Computed properties of CrPt4Au3 (I4/mmm)

This crystal was derived from CrPt4Cu3 (I4/mmm) by replacing Cu by Au.

How was it computed?
Structure relaxed by PBEsol in the program VASP. Also run on that structure: r2SCAN (VASP) and BEEF-vdW (VASP). Relaxed separately: the machine-learned potential MACE-MPA-0.

Computing times, on virtual CPUs of a shared Intel Xeon server
Method | k-points | One run
PBEsol (VASP) | 9×9×9 | not given
BEEF-vdW (VASP) | 9×9×9 | not given
r2SCAN (VASP) | 9×9×9 | not given
MACE-MPA-0 | n/a | under 1 s on 1 CPU
PBEsol+DMFT (w2dynamics) | 10×10×10 | 7.2 min on 8 CPUs
One run is the wall time to compute the 8-atom cell from scratch, at fixed geometry with those k-points, plus any analysis of its bands, orbitals and charges, which differs between methods. DMFT's k-points and times are for primitive cells, which can have fewer atoms, and one run covers its bands and all the iterations of its loop.

BEEF-vdW is a GGA with nonlocal correlation for dispersion forces, fitted with surface chemistry in mind. The density of states is a broadened average over interpolated bands, and can be 20% or more from the value at the Fermi level itself. The spins were started parallel, and another order may lie lower. A review of the runs doubts the formation energy from BEEF-vdW (VASP), as the result may owe much to the strain of another method's geometry.

Where are the atoms?
The crystal is tetragonal (I4/mmm). Its primitive cell in extended XYZ format, in Å:
8
Lattice="-3.9583 0 0 0 3.9583 0 1.9792 -1.9792 -7.8861" pbc="T T T"
Cr 0 0 0
Au -1.979 1.979 0
Au -1.979 1.979 -3.925
Au 0 0 -3.961
Pt -1.979 0 -6.004
Pt 0 1.979 -1.882
Pt 0 1.979 -6.004
Pt -1.979 0 -1.882

What is known of its stability?
At 0 K, MACE-MPA-0 finds no imaginary vibration in a supercell of 32 atoms.

What does the calculation predict?
Formation energy (eV/atom): PBEsol gives −0.020, MACE-MPA-0 gives −0.035
Spin moment per atom (μB): PBEsol gives 0.38, r2SCAN gives 0.44, BEEF-vdW gives 0.41
Volume per atom (Å³): PBEsol gives 15.45, MACE-MPA-0 gives 16.26
Bulk modulus (GPa): MACE-MPA-0 gives 180
Density of states at E_F (states/eV per atom): PBEsol gives 0.77, r2SCAN gives 0.58, BEEF-vdW gives 0.69

It has no band gap in PBEsol, and the states at the Fermi level are mainly Pt d and Cr d. Dynamical mean-field theory (PBEsol+DMFT in w2dynamics; U = 4.5 eV and J = 0.7 eV on Cr d) describes the paramagnet at 600 K. Such results depend on U and J. The paramagnet is a bad metal, in which d electrons of Cr scatter too strongly to form quasiparticles, so it has no mass enhancement. It has unscreened d moments of up to 3.7 μB.